Crystal record: CaAlBr6 (Fm-3m)

This crystal was derived from CaAlF6 (Fm-3m) by replacing F by Br.

The geometry is from r2SCAN (VASP, 520 eV cutoff) under symmetry constraints. Values from PBEsol (GPAW) and the machine-learned potential PET-MAD-S 1.6 follow a separate relaxation.

Computing times, on virtual CPUs of a shared Intel Xeon server
Method | k-points | One run
r2SCAN (VASP) | 7×7×7 | not given
r2SCAN (GPAW) | 7×7×7 | 7.4 min on 8 CPUs
PBEsol (GPAW) | 7×7×7 | 2.6 min on 2 CPUs
r2SCAN+D4 (VASP) | 7×7×7 | not given
r2SCAN-L (VASP) | 7×7×7 | not given
HSE06 (VASP) | 6×6×6 | not given
HSE03 (VASP) | 6×6×6 | not given
PET-MAD-S 1.6 | n/a | under 1 s on 1 CPU
One run is the wall time to compute the 8-atom cell from scratch, at fixed geometry with those k-points, plus any analysis of its bands, orbitals and charges, which differs between methods. HSE06 (VASP) takes its exact exchange from every second k-point along each axis. HSE03 (VASP) takes its exact exchange from every second k-point along each axis.

A machine-learned potential finds that this structure, once disturbed, distorts and gains at least 64 meV per atom. The formation energy's elemental references include the Br2 molecule. The density of states is a broadened average over interpolated bands, and can be 20% or more from the value at the Fermi level itself.

Method | Formation energy (eV/atom) | Volume per atom (Å³) | Bulk modulus (GPa) | Density of states at E_F (states/eV per atom)
r2SCAN | −1.388 | 38.01 | n/a | 0.95
PBEsol | −1.263 | 37.23 | n/a | 0.91
PET-MAD-S 1.6 | −1.400 | 38.44 | 24 | n/a

It has no band gap in r2SCAN, and the states at the Fermi level are mainly Br p. It has none in HSE06 or HSE03 either.

At 0 K, PET-MAD-S 1.6 finds it unstable, with imaginary vibration at the zone centre (down to 31i cm⁻¹).

data_CaAlBr6
_symmetry_space_group_name_H-M 'Fm-3m'
_symmetry_Int_Tables_number 225
_cell_length_a 10.675
_cell_length_b 10.675
_cell_length_c 10.675
_cell_angle_alpha 90
_cell_angle_beta 90
_cell_angle_gamma 90
loop_
_atom_site_label
_atom_site_fract_x
_atom_site_fract_y
_atom_site_fract_z
Br1 0 0 0.2681
Al1 0 0 0.5
Ca1 0 0 0